Relaxed structures: BaTiO3

Biaxial strain was applied to BaTiO3 in the (001) plane. Positive strain is tensile. The atoms and the rest of the lattice relaxed, so that the only stress is the imposed one.

BaTiO3 (I4/m), relaxed in PBE (VASP):
{"group": "I4/m", "cell": {"a": 12.758, "c": 3.848}, "sites": [["Ba", "8h", 0.1484, 0.8404, 0.5], ["O", "8h", 0.0283, 0.2219, 0], ["O", "8h", 0.0287, 0.6069, 0.5], ["O", "8h", 0.1617, 0.6983, 0], ["Ti", "8h", 0.0292, 0.6464, 0]]}

BaTiO3 (I4/m), -2% biaxial strain in the (001) plane, relaxed in r2SCAN (VASP):
{"group": "I4/m", "cell": {"a": 12.349, "c": 3.903}, "sites": [["Ba", "8h", 0.1425, 0.8382, 0.5], ["O", "8h", 0.0272, 0.6072, 0.5], ["O", "8h", 0.0318, 0.2202, 0], ["O", "8h", 0.1618, 0.6965, 0], ["Ti", "8h", 0.0257, 0.6444, 0]]}

BaTiO3 (I4/m), -2% biaxial strain in the (001) plane, relaxed in PBE (VASP):
{"group": "I4/m", "cell": {"a": 12.502, "c": 3.904}, "sites": [["Ba", "8h", 0.1449, 0.8387, 0.5], ["O", "8h", 0.0281, 0.6077, 0.5], ["O", "8h", 0.0309, 0.2202, 0], ["O", "8h", 0.1618, 0.6978, 0], ["Ti", "8h", 0.0266, 0.6456, 0]]}

BaTiO3 (I4/m), -1% biaxial strain in the (001) plane, relaxed in r2SCAN (VASP):
{"group": "I4/m", "cell": {"a": 12.475, "c": 3.874}, "sites": [["Ba", "8h", 0.1441, 0.8388, 0.5], ["O", "8h", 0.0275, 0.6065, 0.5], ["O", "8h", 0.0303, 0.2212, 0], ["O", "8h", 0.1617, 0.6964, 0], ["Ti", "8h", 0.0268, 0.6446, 0]]}

BaTiO3 (I4/m), -1% biaxial strain in the (001) plane, relaxed in PBE (VASP):
{"group": "I4/m", "cell": {"a": 12.63, "c": 3.876}, "sites": [["Ba", "8h", 0.1466, 0.8395, 0.5], ["O", "8h", 0.0284, 0.6072, 0.5], ["O", "8h", 0.0296, 0.2211, 0], ["O", "8h", 0.1617, 0.6979, 0], ["Ti", "8h", 0.0279, 0.646, 0]]}

BaTiO3 (I4/m), +1% biaxial strain in the (001) plane, relaxed in r2SCAN (VASP):
{"group": "I4/m", "cell": {"a": 12.727, "c": 3.819}, "sites": [["Ba", "8h", 0.1475, 0.8401, 0.5], ["O", "8h", 0.0277, 0.2231, 0], ["O", "8h", 0.0282, 0.6054, 0.5], ["O", "8h", 0.1616, 0.6966, 0], ["Ti", "8h", 0.0292, 0.6451, 0]]}

BaTiO3 (I4/m), +1% biaxial strain in the (001) plane, relaxed in PBE (VASP):
{"group": "I4/m", "cell": {"a": 12.885, "c": 3.821}, "sites": [["Ba", "8h", 0.1502, 0.8414, 0.5], ["O", "8h", 0.027, 0.2226, 0], ["O", "8h", 0.0288, 0.6068, 0.5], ["O", "8h", 0.1617, 0.6988, 0], ["Ti", "8h", 0.0305, 0.6471, 0]]}

BaTiO3 (I4/m), +2% biaxial strain in the (001) plane, relaxed in r2SCAN (VASP):
{"group": "I4/m", "cell": {"a": 12.853, "c": 3.793}, "sites": [["Ba", "8h", 0.1493, 0.8409, 0.5], ["O", "8h", 0.0265, 0.2239, 0], ["O", "8h", 0.0286, 0.605, 0.5], ["O", "8h", 0.1615, 0.697, 0], ["Ti", "8h", 0.0304, 0.6456, 0]]}

BaTiO3 (I4/m), +2% biaxial strain in the (001) plane, relaxed in PBE (VASP):
{"group": "I4/m", "cell": {"a": 13.013, "c": 3.794}, "sites": [["Ba", "8h", 0.1522, 0.8427, 0.5], ["O", "8h", 0.0258, 0.2231, 0], ["O", "8h", 0.0286, 0.6071, 0.5], ["O", "8h", 0.1617, 0.6996, 0], ["Ti", "8h", 0.032, 0.648, 0]]}

BaTiO3 (I4/m), +2% biaxial strain in the (001) plane, other dimensions held, relaxed in r2SCAN (VASP):
{"group": "I4/m", "cell": {"a": 12.853, "c": 3.847}, "sites": [["Ba", "8h", 0.15, 0.8396, 0.5], ["O", "8h", 0.0285, 0.6052, 0.5], ["O", "8h", 0.0288, 0.2258, 0], ["O", "8h", 0.1605, 0.6976, 0], ["Ti", "8h", 0.0296, 0.6447, 0]]}

BaTiO3 (I4/m), +2% biaxial strain in the (001) plane, other dimensions held, relaxed in PBE (VASP):
{"group": "I4/m", "cell": {"a": 13.013, "c": 3.848}, "sites": [["Ba", "8h", 0.1532, 0.8414, 0.5], ["O", "8h", 0.0284, 0.2253, 0], ["O", "8h", 0.0291, 0.6069, 0.5], ["O", "8h", 0.1606, 0.7002, 0], ["Ti", "8h", 0.031, 0.647, 0]]}
